Relaxed structures: EuYRu4Al6

Shear strain was applied to EuYRu4Al6 between [1-100] and [0001]. The strain is the decrease of the right angle between them, in hundredths of a radian. Only the atoms relaxed in the strained cells.

EuYRu4Al6 (P6/mmm), spin-polarized, relaxed in PBEsol (VASP):
{"group": "P6/mmm", "cell": {"a": 5.423, "c": 8.013}, "sites": [["Al", "6i", 0, 0.5, 0.2495], ["Eu", "1b", 0, 0, 0.5], ["Ru", "2c", "1/3", "2/3", 0], ["Ru", "2d", "1/3", "2/3", 0.5], ["Y", "1a", 0, 0, 0]]}

EuYRu4Al6 (P6/mmm), +0.75% shear strain between [1-100] and [0001], spin-polarized, relaxed in PBEsol (VASP):
{"group": "C2/m", "cell": {"a": 9.394, "b": 5.423, "c": 8.013, "beta": 90.43}, "sites": [["Al", "4i", 0, 0.5, 0.7505], ["Al", "8j", 0.2499, 0.2499, 0.2495], ["Eu", "2c", 0, 0, 0.5], ["Ru", "4i", 0.1667, 0.5, 0.5], ["Ru", "4i", 0.1667, 0.5, 0], ["Y", "2a", 0, 0, 0]]}

EuYRu4Al6 (P6/mmm), +1.5% shear strain between [1-100] and [0001], spin-polarized, relaxed in PBEsol (VASP):
{"group": "C2/m", "cell": {"a": 9.394, "b": 5.423, "c": 8.013, "beta": 90.86}, "sites": [["Al", "4i", 0, 0.5, 0.7505], ["Al", "8j", 0.2498, 0.2498, 0.2495], ["Eu", "2c", 0, 0, 0.5], ["Ru", "4i", 0.1667, 0.5, 0.5], ["Ru", "4i", 0.1667, 0.5, 0], ["Y", "2a", 0, 0, 0]]}

EuYRu4Al6 (P6/mmm), +2.25% shear strain between [1-100] and [0001], spin-polarized, relaxed in PBEsol (VASP):
{"group": "C2/m", "cell": {"a": 9.394, "b": 5.423, "c": 8.013, "beta": 91.29}, "sites": [["Al", "4i", 0, 0.5, 0.7505], ["Al", "8j", 0.2497, 0.2498, 0.2495], ["Eu", "2c", 0, 0, 0.5], ["Ru", "4i", 0.1668, 0.5, 0.5], ["Ru", "4i", 0.1668, 0.5, 0], ["Y", "2a", 0, 0, 0]]}
